Hexagonal LiLuAg from first principles

This crystal was derived from MgLaZn (P-62m) by replacing La by Lu, then replacing Mg by Li, then replacing Zn by Ag.

The geometry is from r2SCAN (500 eV cutoff) under symmetry constraints. Values from the hybrid HSE06, PBEsol and the machine-learned potential SevenNet-l3i5 follow a separate relaxation.

Computing times, on virtual CPUs of a shared AMD EPYC server
Method | k-points | One run
r2SCAN | 5×5×7 | 55 s on 1 CPU
PBEsol | 5×5×7 | 44 s on 1 CPU
r2SCAN+SOC | 5×5×7 | 1.7 min on 2 CPUs
HSE06 | 5×5×7 | 1.9 min on 6 CPUs
SevenNet-l3i5 | n/a | under 1 s on 1 CPU
One run is the wall time to compute the 9-atom cell from scratch, at fixed geometry with those k-points, plus any analysis of its bands, orbitals and charges, which differs between methods.

HSE06 tends to make a metal's bands too wide and its moments too large, so a GGA is often nearer to measurement. The density of states is a broadened average over interpolated bands, and can be 20% or more from the value at the Fermi level itself.

Hexagonal, P-62m (No. 189), with a = 7.205 Å, c = 4.187 Å
Li 3g (0, 0.2382, 1/2)
Ag 1a (0, 0, 0), 2d (1/3, 2/3, 1/2)
Lu 3f (0, 0.5820, 0)

Property | r2SCAN | HSE06 | PBEsol | SevenNet-l3i5
Formation energy (eV/atom) | −0.164 | −0.169 | −0.164 | −0.228
Volume per atom (Å³) | 20.91 | 21.63 | 20.32 | 20.91
Bulk modulus (GPa) | n/a | n/a | 56 | 53
Density of states within 0.4 eV of E_F (states/eV per atom) | 0.69 | 0.60 | 0.75 | n/a
Shear modulus (GPa) | n/a | n/a | 15 | 17
Debye temperature from elasticity (K) | n/a | n/a | 169 | 182

It has no band gap in r2SCAN. It has none in HSE06 either.

At 0 K, r2SCAN finds no imaginary vibration at the zone centre.